Monoclinic NaAgCuF4 from first principles

The starting structure is that of Na2CuF4 (P2_1/c), with half of the Na replaced by Ag in one ordered arrangement.

How was it computed?
We optimised the atoms and lattice with plane-wave LDA in VASP, keeping the symmetry. We then ran local-orbital PBEsol+U (SIESTA; U = 4.5 eV on Cu 3d) on the result. For comparison we relaxed it with the machine-learned potential SevenNet-l3i5.

Computing times, on virtual CPUs of a shared server
Method | k-points | One run
LDA (VASP) | 7×3×4 | not given
PBEsol+U (SIESTA) | 7×3×4 | 2 min on 4 CPUs
MS2 (GPAW) | 7×3×4 | not given
SevenNet-l3i5 | n/a | under 1 s on 1 CPU
One run is the wall time to compute the 14-atom cell from scratch, at fixed geometry with those k-points, plus any analysis of its bands, orbitals and charges, which differs between methods.

The spins were started parallel, and another order may lie lower.

Where are the atoms?
data_NaAgCuF4
_symmetry_space_group_name_H-M 'Pc'
_symmetry_Int_Tables_number 7
_cell_length_a 3.193
_cell_length_b 9.48
_cell_length_c 5.545
_cell_angle_alpha 90
_cell_angle_beta 91.34
_cell_angle_gamma 90
loop_
_atom_site_label
_atom_site_fract_x
_atom_site_fract_y
_atom_site_fract_z
F1 0.9938 0.075 0.3898
F2 0.0066 0.5508 0.1255
F3 0.4218 0.219 0.7357
F4 0.5748 0.3083 0.2652
Na1 0.5094 0.5654 0.4185
Cu1 0.0005 0.736 0
Ag1 0.4931 0.0804 0.0653

What does the calculation predict?
Band gap (eV): LDA gives 0.50, PBEsol+U gives 1.39
Formation energy (eV/atom): LDA gives −1.841, SevenNet-l3i5 gives −1.772
Spin moment per atom (μB): LDA gives 0.14, PBEsol+U gives 0.14
Volume per atom (Å³): LDA gives 11.99, SevenNet-l3i5 gives 13.76
Bulk modulus (GPa): SevenNet-l3i5 gives 42

In LDA the valence edge is mainly Cu d and F p; the conduction edge is mainly Cu d and F p.

What is known of its stability?
At 0 K, SevenNet-l3i5 finds no imaginary vibration in a supercell of 28 atoms.